Trigonal RbLiPdF6 from first principles

The starting structure is a calculated one from the Alexandria database (agm005071554).

Structure relaxed by r2SCAN in our DFT code. Also run on that structure: the hybrid HSE06 (VASP). Relaxed separately: PBEsol (our DFT code).

Computing times, on virtual CPUs of a shared AMD EPYC server
Method | k-points | One run
r2SCAN (our DFT code) | 6×6×4 | 35 s on 1 CPU
PBEsol (our DFT code) | 6×6×4 | 27 s on 1 CPU
r2SCAN+D3(BJ)-ATM (our DFT code) | 6×6×4 | 19 s on 1 CPU
mBEEF (VASP) | 6×6×4 | not given
DD-RSH-CAM (our DFT code) | 3×3×3 | 47 s on 1 CPU
HSE06 (VASP) | 4×4×3 | not given
RPA@r2SCAN (VASP) | n/a | not given
One run is the wall time to compute the 9-atom cell from scratch, at fixed geometry with those k-points, plus any analysis of its bands, orbitals and charges, which differs between methods. One run of DD-RSH-CAM (our DFT code) leaves out the run for its permittivity. Semilocal runs correct the energies, forces and stresses of HSE06 (VASP) for a coarse k-mesh, and a single run's time leaves them out. The RPA's time for a cell covers about twenty starts of its program, on the primitive cell and several k-meshes, which count as one run.

The HSE06 k-mesh is coarse, which can put its gap about 0.05 eV off.

data_RbLiPdF6
_symmetry_space_group_name_H-M 'P312'
_symmetry_Int_Tables_number 149
_cell_length_a 5.204
_cell_length_b 5.204
_cell_length_c 6.208
_cell_angle_alpha 90
_cell_angle_beta 90
_cell_angle_gamma 120
loop_
_atom_site_label
_atom_site_fract_x
_atom_site_fract_y
_atom_site_fract_z
Li1 0.3333 0.6667 0.5
F1 0.6454 0.0184 0.3263
Rb1 0 0 0
Pd1 0.6667 0.3333 0.5

At 0 K, r2SCAN finds no imaginary vibration at the zone centre. The RPA's numerical error is about 5 meV per atom in a crystal with a clear gap and 15 in one without, or at times three times that, so it doesn't resolve smaller differences. In RPA@r2SCAN (VASP), at the r2SCAN geometry, this crystal's formation energy from the elements is −2.158 eV/atom.

Band gap (eV): r2SCAN gives 2.81, HSE06 gives 4.57, PBEsol gives 2.30
Formation energy (eV/atom): r2SCAN gives −2.297, PBEsol gives −2.113
Volume per atom (Å³): r2SCAN gives 16.18, PBEsol gives 16.25
Mean static permittivity: r2SCAN gives 4.8, PBEsol gives 5.1
Bulk modulus (GPa): PBEsol gives 27

In r2SCAN the gap is nearly direct; the valence edge is mainly F p and Pd d; the conduction edge is mainly Pd d and F p. The hybrid DD-RSH-CAM in our DFT code disagrees on the band gap, giving 9.27 eV. The Bethe-Salpeter method HSE06+BSE in the program VASP has no result, as its attraction between an electron and a hole came out nearly as large as the gap, or larger. PBEsol+DMFT in the program w2dynamics has no result, as its self-consistent loop didn't settle.